Monoclinic Hf5Zr7Fe2Ni2 from first principles

Hf5Zr7Fe2Ni2 was derived from Hf6FeNi (I4/mmm) by replacing 58.3% of the Hf by Zr in an ordered pattern.

VASP relaxed the cell in PBEsol, with PBE PAW potentials (Fe, Ni, Zr_sv, Hf_pv), a 450 eV cutoff, Gaussian smearing of 0.1 eV. That geometry also served for r2SCAN (GPAW). A copy was also relaxed with the machine-learned potential PET-OMat-S.

Computing times, on virtual CPUs of a shared Intel Xeon server
Method | k-points | One run
PBEsol (VASP) | 5×5×5 | not given
r2SCAN (GPAW) | 5×5×5 | 63 min on 8 CPUs
PET-OMat-S | n/a | under 1 s on 1 CPU
PBEsol+DMFT (w2dynamics) | 6×6×6 | not given
One run is the wall time to compute the 16-atom cell from scratch, at fixed geometry with those k-points, plus any analysis of its bands, orbitals and charges, which differs between methods. DMFT's k-points and times are for primitive cells, which can have fewer atoms, and one run covers its bands and all the iterations of its loop.

The spins were started parallel, and another order may lie lower.

The crystal is monoclinic (C2). Its primitive cell in fractional coordinates:
a, b, c = 6.366, 6.368, 7.971 Å; α, β, γ = 66.45°, 90°, 90°
Fe 0.0014 0.0026 0.9998
Fe 0.4986 0.4977 0.9998
Ni 0.0063 0.4949 0.9966
Ni 0.4937 0.0085 0.9966
Hf 0.0005 0.7486 0.4998
Hf 0.4995 0.2516 0.4998
Hf 0.4998 0.7478 0.5024
Hf 0.0001 0.2498 0.5024
Hf 0.25 0.3554 0.7892
Zr 0.75 0.1432 0.2135
Zr 0.25 0.6443 0.2113
Zr 0.75 0.356 0.788
Zr 0.25 0.8567 0.7865
Zr 0.75 0.6442 0.2115
Zr 0.25 0.1428 0.2145
Zr 0.75 0.8558 0.7884

At 0 K, PET-OMat-S finds no imaginary vibration in a supercell of 64 atoms. Its PBEsol energy of mixing from Hf6FeNi and Zr6FeNi in the I4/mmm structure is +14 meV/atom.

Property | Method and value
Formation energy (eV/atom) | PBEsol gives −0.147, PET-OMat-S gives −0.131
Spin moment per atom (μB) | PBEsol gives 0.03, r2SCAN gives 0.12
Volume per atom (Å³) | PBEsol gives 18.51, PET-OMat-S gives 19.26
Bulk modulus (GPa) | PET-OMat-S gives 108

It has no band gap in PBEsol. Dynamical mean-field theory (PBEsol+DMFT in w2dynamics; U = 6.6 eV and J = 0.82 eV on Fe d; U = 8.5 eV and J = 0.93 eV on Ni d) describes the paramagnet at 600 K. Such results depend on U and J. The paramagnet is a Fermi liquid. It has a mass enhancement of 1.2 and no large unscreened d moment.